Relaxed structures: C12H11Cl3CoN6

Hydrostatic pressure was applied to C12H11Cl3CoN6. The atoms and the lattice relaxed at each pressure.

C12H11Cl3CoN6 (P-1), spin-polarized, relaxed in r2SCAN+D3(BJ) (doubtful: two programs disagree under rVV10):
{"group": "P-1", "cell": {"a": 6.673, "b": 9.681, "c": 12.363, "alpha": 95.14, "beta": 103.06, "gamma": 95.32}, "sites": [["C", "2i", 0.1634, 0.6976, 0.0643], ["C", "2i", 0.1662, 0.1936, 0.5694], ["C", "2i", 0.1875, 0.5951, 0.1394], ["C", "2i", 0.19, 0.0899, 0.6433], ["C", "2i", 0.1918, 0.8386, 0.0999], ["C", "2i", 0.1963, 0.3341, 0.6074], ["C", "2i", 0.2408, 0.6294, 0.2538], ["C", "2i", 0.2447, 0.1225, 0.7581], ["C", "2i", 0.2467, 0.8742, 0.2155], ["C", "2i", 0.2525, 0.3685, 0.7233], ["C", "2i", 0.2704, 0.7723, 0.29], ["C", "2i", 0.2761, 0.2648, 0.7964], ["Cl", "2i", 0.0146, 0.2526, 0.2586], ["Cl", "2i", 0.4189, 0.6835, 0.5945], ["Cl", "2i", 0.4632, 0.1746, 0.1097], ["Co", "2i", 0.3026, 0.6904, 0.7515], ["H", "2i", 0.1249, 0.6649, 0.9754], ["H", "2i", 0.1264, 0.1631, 0.4801], ["H", "2i", 0.1659, 0.9809, 0.6095], ["H", "2i", 0.166, 0.486, 0.1066], ["H", "2i", 0.1777, 0.9167, 0.0423], ["H", "2i", 0.1808, 0.4132, 0.5507], ["H", "2i", 0.2599, 0.5506, 0.311], ["H", "2i", 0.2639, 0.0426, 0.8142], ["H", "2i", 0.2901, 0.0968, 0.2608], ["H", "2i", 0.3613, 0.8078, 0.4704], ["H", "2i", 0.3764, 0.3009, 0.976], ["N", "2i", 0.2915, 0.9978, 0.283], ["N", "2i", 0.2973, 0.4947, 0.7887], ["N", "2i", 0.3265, 0.8465, 0.3934], ["N", "2i", 0.3327, 0.338, 0.8998], ["N", "2i", 0.3392, 0.9813, 0.3892], ["N", "2i", 0.3452, 0.4744, 0.894]]}

C12H11Cl3CoN6 (P-1), spin-polarized, relaxed in rVV10 (doubtful: two programs disagree under rVV10):
{"group": "P-1", "cell": {"a": 6.675, "b": 9.685, "c": 12.358, "alpha": 95.12, "beta": 103.16, "gamma": 95.06}, "sites": [["C", "2i", 0.1617, 0.6964, 0.0622], ["C", "2i", 0.1643, 0.1912, 0.5674], ["C", "2i", 0.1868, 0.5936, 0.1382], ["C", "2i", 0.1883, 0.0866, 0.6416], ["C", "2i", 0.1899, 0.8381, 0.0978], ["C", "2i", 0.1944, 0.3323, 0.6063], ["C", "2i", 0.241, 0.6281, 0.2533], ["C", "2i", 0.243, 0.119, 0.7572], ["C", "2i", 0.2456, 0.874, 0.2142], ["C", "2i", 0.2506, 0.3665, 0.723], ["C", "2i", 0.2704, 0.7717, 0.2896], ["C", "2i", 0.2742, 0.2618, 0.7964], ["Cl", "2i", 0.0242, 0.2584, 0.2616], ["Cl", "2i", 0.4183, 0.6775, 0.5924], ["Cl", "2i", 0.4705, 0.1712, 0.1106], ["Co", "2i", 0.2983, 0.6888, 0.7497], ["H", "2i", 0.1228, 0.6632, 0.9727], ["H", "2i", 0.1246, 0.1611, 0.4775], ["H", "2i", 0.1642, 0.9771, 0.6074], ["H", "2i", 0.1653, 0.4838, 0.1054], ["H", "2i", 0.1755, 0.9165, 0.0396], ["H", "2i", 0.1793, 0.4123, 0.5494], ["H", "2i", 0.2606, 0.549, 0.3111], ["H", "2i", 0.2629, 0.0383, 0.8136], ["H", "2i", 0.2875, 0.0983, 0.2586], ["H", "2i", 0.3634, 0.8071, 0.4713], ["H", "2i", 0.3751, 0.2963, 0.9775], ["N", "2i", 0.2904, 0.9986, 0.2816], ["N", "2i", 0.2951, 0.4934, 0.789], ["N", "2i", 0.3274, 0.8464, 0.3937], ["N", "2i", 0.3303, 0.3345, 0.9008], ["N", "2i", 0.3398, 0.9827, 0.3893], ["N", "2i", 0.3428, 0.4727, 0.8955]]}

C12H11Cl3CoN6 (P-1), spin-polarized, relaxed in r2SCAN+rVV10:
{"group": "P-1", "cell": {"a": 6.614, "b": 9.672, "c": 12.329, "alpha": 95.32, "beta": 102.85, "gamma": 95.39}, "sites": [["C", "2i", 0.163, 0.6973, 0.0636], ["C", "2i", 0.1661, 0.1931, 0.5689], ["C", "2i", 0.1869, 0.5948, 0.1387], ["C", "2i", 0.1897, 0.0896, 0.6431], ["C", "2i", 0.1916, 0.8385, 0.0995], ["C", "2i", 0.1963, 0.3339, 0.607], ["C", "2i", 0.2403, 0.6292, 0.2534], ["C", "2i", 0.2446, 0.1227, 0.7581], ["C", "2i", 0.2467, 0.8741, 0.2155], ["C", "2i", 0.2528, 0.3688, 0.7232], ["C", "2i", 0.2702, 0.7722, 0.29], ["C", "2i", 0.2761, 0.2653, 0.7964], ["Cl", "2i", 0.0166, 0.2532, 0.2586], ["Cl", "2i", 0.4217, 0.6826, 0.5939], ["Cl", "2i", 0.4628, 0.1735, 0.1087], ["Co", "2i", 0.3036, 0.6906, 0.7514], ["H", "2i", 0.1246, 0.6645, 0.9743], ["H", "2i", 0.1264, 0.1623, 0.4794], ["H", "2i", 0.1655, 0.4853, 0.1056], ["H", "2i", 0.1655, 0.9802, 0.6091], ["H", "2i", 0.1776, 0.9166, 0.0418], ["H", "2i", 0.181, 0.4131, 0.5501], ["H", "2i", 0.2593, 0.5504, 0.3108], ["H", "2i", 0.2637, 0.0428, 0.8145], ["H", "2i", 0.2905, 0.0972, 0.261], ["H", "2i", 0.3622, 0.8081, 0.4708], ["H", "2i", 0.3771, 0.302, 0.9764], ["N", "2i", 0.292, 0.998, 0.2831], ["N", "2i", 0.2981, 0.4954, 0.7886], ["N", "2i", 0.3268, 0.8468, 0.3936], ["N", "2i", 0.3333, 0.339, 0.9], ["N", "2i", 0.34, 0.9817, 0.3896], ["N", "2i", 0.3461, 0.4754, 0.8942]]}

C12H11Cl3CoN6 (P-1), at 0.5 GPa, spin-polarized, relaxed in r2SCAN+D3(BJ):
{"group": "P-1", "cell": {"a": 6.551, "b": 9.651, "c": 12.219, "alpha": 95.36, "beta": 103.22, "gamma": 95.3}, "sites": [["C", "2i", 0.1598, 0.698, 0.0601], ["C", "2i", 0.1632, 0.1915, 0.5657], ["C", "2i", 0.1866, 0.5958, 0.1363], ["C", "2i", 0.1874, 0.8395, 0.0961], ["C", "2i", 0.1885, 0.088, 0.6405], ["C", "2i", 0.1925, 0.3325, 0.604], ["C", "2i", 0.2419, 0.6306, 0.2521], ["C", "2i", 0.2436, 0.1213, 0.7567], ["C", "2i", 0.2448, 0.8757, 0.2132], ["C", "2i", 0.2499, 0.3678, 0.7214], ["C", "2i", 0.271, 0.774, 0.2888], ["C", "2i", 0.2744, 0.2642, 0.7954], ["Cl", "2i", 0.0268, 0.2589, 0.2593], ["Cl", "2i", 0.4148, 0.6794, 0.591], ["Cl", "2i", 0.4683, 0.1717, 0.1082], ["Co", "2i", 0.2989, 0.69, 0.7501], ["H", "2i", 0.1199, 0.6648, 0.9701], ["H", "2i", 0.1235, 0.1607, 0.4753], ["H", "2i", 0.1659, 0.9786, 0.6062], ["H", "2i", 0.166, 0.4862, 0.103], ["H", "2i", 0.1714, 0.9172, 0.0375], ["H", "2i", 0.1759, 0.4115, 0.5464], ["H", "2i", 0.2629, 0.5522, 0.3102], ["H", "2i", 0.2644, 0.0416, 0.8138], ["H", "2i", 0.2855, 0.0992, 0.259], ["H", "2i", 0.3656, 0.8104, 0.4711], ["H", "2i", 0.3776, 0.3011, 0.9772], ["N", "2i", 0.2905, 0, 0.2813], ["N", "2i", 0.2957, 0.4946, 0.7876], ["N", "2i", 0.3291, 0.8492, 0.3933], ["N", "2i", 0.3323, 0.3381, 0.9001], ["N", "2i", 0.3409, 0.9842, 0.389], ["N", "2i", 0.3449, 0.4749, 0.8942]]}

C12H11Cl3CoN6 (P-1), at 0.5 GPa, spin-polarized, relaxed in rVV10:
{"group": "P-1", "cell": {"a": 6.556, "b": 9.651, "c": 12.201, "alpha": 95.35, "beta": 102.68, "gamma": 94.83}, "sites": [["C", "2i", 0.1554, 0.6973, 0.0595], ["C", "2i", 0.1587, 0.1914, 0.5649], ["C", "2i", 0.1826, 0.8395, 0.0956], ["C", "2i", 0.1855, 0.5945, 0.1362], ["C", "2i", 0.1858, 0.0865, 0.6396], ["C", "2i", 0.1886, 0.3329, 0.6041], ["C", "2i", 0.2425, 0.8758, 0.2132], ["C", "2i", 0.2429, 0.119, 0.7564], ["C", "2i", 0.2439, 0.6294, 0.2524], ["C", "2i", 0.2478, 0.3673, 0.7221], ["C", "2i", 0.2725, 0.7735, 0.2893], ["C", "2i", 0.2738, 0.2623, 0.796], ["Cl", "2i", 0.0353, 0.264, 0.2611], ["Cl", "2i", 0.4179, 0.6732, 0.5901], ["Cl", "2i", 0.4774, 0.1674, 0.1092], ["Co", "2i", 0.296, 0.6898, 0.7494], ["H", "2i", 0.1132, 0.6639, 0.969], ["H", "2i", 0.1172, 0.1613, 0.474], ["H", "2i", 0.1628, 0.9767, 0.6047], ["H", "2i", 0.1644, 0.9179, 0.0368], ["H", "2i", 0.1647, 0.4843, 0.1029], ["H", "2i", 0.1713, 0.4131, 0.5467], ["H", "2i", 0.2655, 0.0382, 0.8134], ["H", "2i", 0.2672, 0.5503, 0.3108], ["H", "2i", 0.277, 0.1008, 0.2585], ["H", "2i", 0.3716, 0.8091, 0.4726], ["H", "2i", 0.3799, 0.2968, 0.9788], ["N", "2i", 0.2879, 0.0009, 0.2812], ["N", "2i", 0.2939, 0.4945, 0.7889], ["N", "2i", 0.3326, 0.3352, 0.9016], ["N", "2i", 0.3326, 0.8486, 0.3943], ["N", "2i", 0.3418, 0.9853, 0.39], ["N", "2i", 0.3445, 0.4739, 0.8965]]}

C12H11Cl3CoN6 (P-1), at 0.5 GPa, spin-polarized, relaxed in r2SCAN+rVV10:
{"group": "P-1", "cell": {"a": 6.506, "b": 9.638, "c": 12.191, "alpha": 95.5, "beta": 102.97, "gamma": 95.38}, "sites": [["C", "2i", 0.1592, 0.6977, 0.0597], ["C", "2i", 0.163, 0.1908, 0.5659], ["C", "2i", 0.186, 0.5953, 0.1358], ["C", "2i", 0.1869, 0.8395, 0.096], ["C", "2i", 0.1885, 0.0874, 0.6411], ["C", "2i", 0.1924, 0.3322, 0.6041], ["C", "2i", 0.2415, 0.6302, 0.2519], ["C", "2i", 0.244, 0.1214, 0.7575], ["C", "2i", 0.2447, 0.8757, 0.2133], ["C", "2i", 0.2503, 0.368, 0.7216], ["C", "2i", 0.271, 0.7739, 0.2888], ["C", "2i", 0.275, 0.2648, 0.7959], ["Cl", "2i", 0.0272, 0.2586, 0.2599], ["Cl", "2i", 0.4176, 0.6783, 0.5905], ["Cl", "2i", 0.4679, 0.1707, 0.1074], ["Co", "2i", 0.3006, 0.6905, 0.7499], ["H", "2i", 0.1193, 0.6644, 0.9694], ["H", "2i", 0.1231, 0.1594, 0.4754], ["H", "2i", 0.1655, 0.4853, 0.1022], ["H", "2i", 0.166, 0.9775, 0.6068], ["H", "2i", 0.171, 0.9175, 0.0375], ["H", "2i", 0.1758, 0.411, 0.5461], ["H", "2i", 0.2627, 0.5515, 0.31], ["H", "2i", 0.265, 0.0418, 0.8149], ["H", "2i", 0.2857, 0.0997, 0.2595], ["H", "2i", 0.3674, 0.8103, 0.4714], ["H", "2i", 0.3794, 0.3026, 0.9779], ["N", "2i", 0.2911, 0.0002, 0.2817], ["N", "2i", 0.2968, 0.4953, 0.7877], ["N", "2i", 0.3299, 0.8491, 0.3935], ["N", "2i", 0.3337, 0.3393, 0.9006], ["N", "2i", 0.3421, 0.9844, 0.3894], ["N", "2i", 0.3466, 0.4761, 0.8945]]}

C12H11Cl3CoN6 (P-1), at 1 GPa, spin-polarized, relaxed in r2SCAN+D3(BJ):
{"group": "P-1", "cell": {"a": 6.449, "b": 9.616, "c": 12.115, "alpha": 95.59, "beta": 103.18, "gamma": 95.23}, "sites": [["C", "2i", 0.1542, 0.7001, 0.0557], ["C", "2i", 0.1621, 0.1859, 0.5664], ["C", "2i", 0.1818, 0.842, 0.093], ["C", "2i", 0.1825, 0.597, 0.1317], ["C", "2i", 0.1902, 0.084, 0.6433], ["C", "2i", 0.1906, 0.328, 0.6031], ["C", "2i", 0.2395, 0.6312, 0.2486], ["C", "2i", 0.2412, 0.8775, 0.2112], ["C", "2i", 0.2468, 0.1201, 0.7603], ["C", "2i", 0.2501, 0.366, 0.7212], ["C", "2i", 0.2691, 0.7749, 0.2866], ["C", "2i", 0.2767, 0.2642, 0.7974], ["Cl", "2i", 0.0337, 0.2631, 0.2627], ["Cl", "2i", 0.4117, 0.6739, 0.5859], ["Cl", "2i", 0.4686, 0.1715, 0.109], ["Co", "2i", 0.2985, 0.6891, 0.7471], ["H", "2i", 0.1132, 0.6675, 0.9648], ["H", "2i", 0.1214, 0.1529, 0.4756], ["H", "2i", 0.1622, 0.4873, 0.0973], ["H", "2i", 0.1648, 0.9204, 0.0346], ["H", "2i", 0.1691, 0.9737, 0.61], ["H", "2i", 0.1722, 0.4054, 0.5437], ["H", "2i", 0.2615, 0.552, 0.3066], ["H", "2i", 0.27, 0.0418, 0.819], ["H", "2i", 0.2804, 0.1016, 0.259], ["H", "2i", 0.3677, 0.81, 0.4704], ["H", "2i", 0.3834, 0.3052, 0.9803], ["N", "2i", 0.2883, 0.0018, 0.2807], ["N", "2i", 0.2969, 0.4945, 0.7865], ["N", "2i", 0.3296, 0.8497, 0.3923], ["N", "2i", 0.3362, 0.3406, 0.9021], ["N", "2i", 0.3412, 0.9854, 0.389], ["N", "2i", 0.3483, 0.4773, 0.8944]]}

C12H11Cl3CoN6 (P-1), at 1 GPa, spin-polarized, relaxed in rVV10:
{"group": "P-1", "cell": {"a": 6.449, "b": 9.646, "c": 12.092, "alpha": 95.52, "beta": 103.01, "gamma": 94.58}, "sites": [["C", "2i", 0.1486, 0.701, 0.0549], ["C", "2i", 0.1562, 0.188, 0.5639], ["C", "2i", 0.1751, 0.8432, 0.0918], ["C", "2i", 0.182, 0.5981, 0.1319], ["C", "2i", 0.185, 0.3299, 0.6019], ["C", "2i", 0.1869, 0.0846, 0.6405], ["C", "2i", 0.238, 0.8793, 0.2106], ["C", "2i", 0.2433, 0.6327, 0.2494], ["C", "2i", 0.2459, 0.1191, 0.7583], ["C", "2i", 0.2466, 0.3663, 0.7209], ["C", "2i", 0.2715, 0.7768, 0.2871], ["C", "2i", 0.2754, 0.263, 0.7968], ["Cl", "2i", 0.0497, 0.2732, 0.2634], ["Cl", "2i", 0.4071, 0.6684, 0.5841], ["Cl", "2i", 0.4827, 0.1673, 0.1103], ["Co", "2i", 0.2906, 0.6887, 0.746], ["H", "2i", 0.1042, 0.6679, 0.9633], ["H", "2i", 0.1136, 0.1564, 0.4723], ["H", "2i", 0.1547, 0.9217, 0.0326], ["H", "2i", 0.1618, 0.488, 0.0979], ["H", "2i", 0.1652, 0.4087, 0.5429], ["H", "2i", 0.1661, 0.9744, 0.6062], ["H", "2i", 0.267, 0.1043, 0.2576], ["H", "2i", 0.2689, 0.5536, 0.3082], ["H", "2i", 0.2719, 0.0397, 0.8168], ["H", "2i", 0.3748, 0.8115, 0.4719], ["H", "2i", 0.3859, 0.3005, 0.9812], ["N", "2i", 0.2841, 0.0043, 0.2796], ["N", "2i", 0.2935, 0.4945, 0.7872], ["N", "2i", 0.3343, 0.8517, 0.3933], ["N", "2i", 0.3361, 0.3376, 0.9028], ["N", "2i", 0.3417, 0.9884, 0.3894], ["N", "2i", 0.3468, 0.476, 0.8962]]}

C12H11Cl3CoN6 (P-1), at 1 GPa, spin-polarized, relaxed in r2SCAN+rVV10:
{"group": "P-1", "cell": {"a": 6.409, "b": 9.61, "c": 12.087, "alpha": 95.67, "beta": 103.01, "gamma": 95.28}, "sites": [["C", "2i", 0.1539, 0.7002, 0.0555], ["C", "2i", 0.1616, 0.1856, 0.5663], ["C", "2i", 0.1815, 0.8423, 0.0928], ["C", "2i", 0.1825, 0.5971, 0.1316], ["C", "2i", 0.1899, 0.0838, 0.6435], ["C", "2i", 0.19, 0.3279, 0.603], ["C", "2i", 0.2398, 0.6315, 0.2487], ["C", "2i", 0.2415, 0.878, 0.2112], ["C", "2i", 0.2466, 0.1203, 0.7607], ["C", "2i", 0.2499, 0.3662, 0.7213], ["C", "2i", 0.2696, 0.7755, 0.2868], ["C", "2i", 0.2766, 0.2646, 0.7977], ["Cl", "2i", 0.0359, 0.264, 0.2632], ["Cl", "2i", 0.4128, 0.6729, 0.5853], ["Cl", "2i", 0.4698, 0.1706, 0.1083], ["Co", "2i", 0.2988, 0.6893, 0.7469], ["H", "2i", 0.1127, 0.6675, 0.9642], ["H", "2i", 0.1209, 0.1522, 0.4752], ["H", "2i", 0.1623, 0.4871, 0.097], ["H", "2i", 0.1644, 0.9207, 0.0342], ["H", "2i", 0.1691, 0.9731, 0.6101], ["H", "2i", 0.1715, 0.4053, 0.5433], ["H", "2i", 0.2622, 0.5523, 0.3069], ["H", "2i", 0.2701, 0.042, 0.8197], ["H", "2i", 0.2805, 0.1023, 0.2591], ["H", "2i", 0.3696, 0.8106, 0.4708], ["H", "2i", 0.3845, 0.3061, 0.9808], ["N", "2i", 0.2891, 0.0025, 0.2808], ["N", "2i", 0.2973, 0.4949, 0.7865], ["N", "2i", 0.3308, 0.8504, 0.3926], ["N", "2i", 0.3368, 0.3413, 0.9024], ["N", "2i", 0.3426, 0.9861, 0.3893], ["N", "2i", 0.3492, 0.4781, 0.8946]]}

C12H11Cl3CoN6 (P-1), at 2 GPa, spin-polarized, relaxed in r2SCAN+D3(BJ):
{"group": "P-1", "cell": {"a": 6.288, "b": 9.581, "c": 11.93, "alpha": 95.56, "beta": 103.95, "gamma": 95.03}, "sites": [["C", "2i", 0.1446, 0.7076, 0.047], ["C", "2i", 0.1579, 0.167, 0.5726], ["C", "2i", 0.1727, 0.8497, 0.0855], ["C", "2i", 0.1772, 0.6039, 0.1241], ["C", "2i", 0.1835, 0.311, 0.6026], ["C", "2i", 0.1937, 0.0715, 0.6564], ["C", "2i", 0.237, 0.8848, 0.206], ["C", "2i", 0.2397, 0.6375, 0.2432], ["C", "2i", 0.2465, 0.3575, 0.7216], ["C", "2i", 0.2535, 0.1162, 0.7743], ["C", "2i", 0.2699, 0.7815, 0.2823], ["C", "2i", 0.2792, 0.2619, 0.8047], ["Cl", "2i", 0.0628, 0.2812, 0.2758], ["Cl", "2i", 0.3845, 0.6584, 0.5694], ["Cl", "2i", 0.4846, 0.1764, 0.1157], ["Co", "2i", 0.2833, 0.6811, 0.7354], ["H", "2i", 0.0996, 0.6755, 0.9542], ["H", "2i", 0.1151, 0.127, 0.4815], ["H", "2i", 0.1534, 0.9287, 0.0264], ["H", "2i", 0.1563, 0.494, 0.0886], ["H", "2i", 0.1599, 0.3832, 0.5376], ["H", "2i", 0.1768, 0.9594, 0.628], ["H", "2i", 0.265, 0.5579, 0.302], ["H", "2i", 0.2707, 0.1094, 0.2561], ["H", "2i", 0.2839, 0.043, 0.8384], ["H", "2i", 0.3751, 0.8143, 0.4687], ["H", "2i", 0.3953, 0.3155, 0.9895], ["N", "2i", 0.2855, 0.009, 0.2771], ["N", "2i", 0.2933, 0.4898, 0.7822], ["N", "2i", 0.3355, 0.8559, 0.39], ["N", "2i", 0.3413, 0.3453, 0.908], ["N", "2i", 0.345, 0.9919, 0.3872], ["N", "2i", 0.3502, 0.4805, 0.8935]]}

C12H11Cl3CoN6 (P-1), at 2 GPa, spin-polarized, relaxed in rVV10:
{"group": "P-1", "cell": {"a": 6.295, "b": 9.623, "c": 11.937, "alpha": 95.42, "beta": 104.14, "gamma": 94.6}, "sites": [["C", "2i", 0.1386, 0.7101, 0.0445], ["C", "2i", 0.1562, 0.1674, 0.5711], ["C", "2i", 0.1665, 0.8523, 0.0831], ["C", "2i", 0.1743, 0.6062, 0.1222], ["C", "2i", 0.1815, 0.3115, 0.6013], ["C", "2i", 0.1936, 0.0714, 0.6554], ["C", "2i", 0.2329, 0.8873, 0.2042], ["C", "2i", 0.2395, 0.6396, 0.2419], ["C", "2i", 0.2454, 0.3576, 0.7209], ["C", "2i", 0.2547, 0.1158, 0.7739], ["C", "2i", 0.269, 0.7836, 0.2811], ["C", "2i", 0.2797, 0.2615, 0.8046], ["Cl", "2i", 0.0759, 0.2898, 0.279], ["Cl", "2i", 0.379, 0.6538, 0.5662], ["Cl", "2i", 0.4943, 0.1749, 0.1177], ["Co", "2i", 0.2762, 0.6804, 0.7325], ["H", "2i", 0.091, 0.6781, 0.9511], ["H", "2i", 0.1127, 0.1278, 0.4794], ["H", "2i", 0.1456, 0.9318, 0.0236], ["H", "2i", 0.1533, 0.4962, 0.0868], ["H", "2i", 0.1569, 0.3842, 0.536], ["H", "2i", 0.1775, 0.9592, 0.6269], ["H", "2i", 0.2613, 0.1126, 0.2545], ["H", "2i", 0.2667, 0.5597, 0.3012], ["H", "2i", 0.2871, 0.0422, 0.8385], ["H", "2i", 0.3778, 0.8152, 0.4687], ["H", "2i", 0.3984, 0.3137, 0.9909], ["N", "2i", 0.2812, 0.0117, 0.2753], ["N", "2i", 0.2917, 0.4901, 0.7816], ["N", "2i", 0.3365, 0.8574, 0.3896], ["N", "2i", 0.3422, 0.3442, 0.9088], ["N", "2i", 0.3439, 0.9945, 0.3868], ["N", "2i", 0.35, 0.4807, 0.8942]]}

C12H11Cl3CoN6 (P-1), at 2 GPa, spin-polarized, relaxed in r2SCAN+rVV10:
{"group": "P-1", "cell": {"a": 6.254, "b": 9.572, "c": 11.92, "alpha": 95.64, "beta": 103.8, "gamma": 95.07}, "sites": [["C", "2i", 0.1446, 0.7075, 0.0473], ["C", "2i", 0.1575, 0.1665, 0.5727], ["C", "2i", 0.1729, 0.8499, 0.0857], ["C", "2i", 0.1771, 0.6038, 0.1245], ["C", "2i", 0.1834, 0.3108, 0.6026], ["C", "2i", 0.1933, 0.0711, 0.6567], ["C", "2i", 0.2373, 0.8852, 0.2063], ["C", "2i", 0.2398, 0.6377, 0.2436], ["C", "2i", 0.2468, 0.3576, 0.7217], ["C", "2i", 0.2534, 0.1161, 0.7746], ["C", "2i", 0.2702, 0.782, 0.2826], ["C", "2i", 0.2793, 0.2621, 0.8048], ["Cl", "2i", 0.064, 0.2819, 0.2757], ["Cl", "2i", 0.3853, 0.6582, 0.5691], ["Cl", "2i", 0.4844, 0.1758, 0.115], ["Co", "2i", 0.2842, 0.6814, 0.7355], ["H", "2i", 0.0996, 0.6751, 0.9544], ["H", "2i", 0.1145, 0.1262, 0.4815], ["H", "2i", 0.1537, 0.929, 0.0264], ["H", "2i", 0.1562, 0.4936, 0.089], ["H", "2i", 0.1598, 0.383, 0.5375], ["H", "2i", 0.1765, 0.9586, 0.6283], ["H", "2i", 0.2652, 0.5581, 0.3026], ["H", "2i", 0.2715, 0.1102, 0.2563], ["H", "2i", 0.2838, 0.0431, 0.8389], ["H", "2i", 0.3768, 0.8152, 0.4691], ["H", "2i", 0.396, 0.3162, 0.9897], ["N", "2i", 0.2865, 0.0097, 0.2773], ["N", "2i", 0.294, 0.4901, 0.7821], ["N", "2i", 0.3364, 0.8566, 0.3903], ["N", "2i", 0.3418, 0.3458, 0.9081], ["N", "2i", 0.3463, 0.9928, 0.3874], ["N", "2i", 0.3512, 0.4811, 0.8935]]}
